Relaxed structures: Ti2CN

In Ti2CN, one C atom in 8 was replaced by B, Si or Ge. All runs used one cell of 32 atoms, in which the atoms and the lattice relaxed.

Si substituting for C in Ti2CN (P4/mmm), 1 in 8, relaxed in PBEsol (VASP):
{"group": "I4/mmm", "cell": {"a": 8.594, "c": 8.603}, "sites": [["C", "2a", 0, 0, 0], ["C", "4c", 0, 0.5, 0], ["C", "8h", 0.2496, 0.2496, 0], ["N", "16n", 0, 0.2516, 0.2489], ["Si", "2b", 0, 0, 0.5], ["Ti", "4d", 0, 0.5, 0.25], ["Ti", "4e", 0, 0, 0.2327], ["Ti", "8f", 0.25, 0.25, 0.25], ["Ti", "8i", 0, 0.2492, 0], ["Ti", "8j", 0, 0.2661, 0.5]]}

Ge substituting for C in Ti2CN (P4/mmm), 1 in 8, relaxed in PBEsol (VASP):
{"group": "I4/mmm", "cell": {"a": 8.608, "c": 8.617}, "sites": [["C", "2a", 0, 0, 0], ["C", "4c", 0, 0.5, 0], ["C", "8h", 0.2496, 0.2496, 0], ["Ge", "2b", 0, 0, 0.5], ["N", "16n", 0, 0.2514, 0.2492], ["Ti", "4d", 0, 0.5, 0.25], ["Ti", "4e", 0, 0, 0.2305], ["Ti", "8f", 0.25, 0.25, 0.25], ["Ti", "8i", 0, 0.249, 0], ["Ti", "8j", 0, 0.268, 0.5]]}
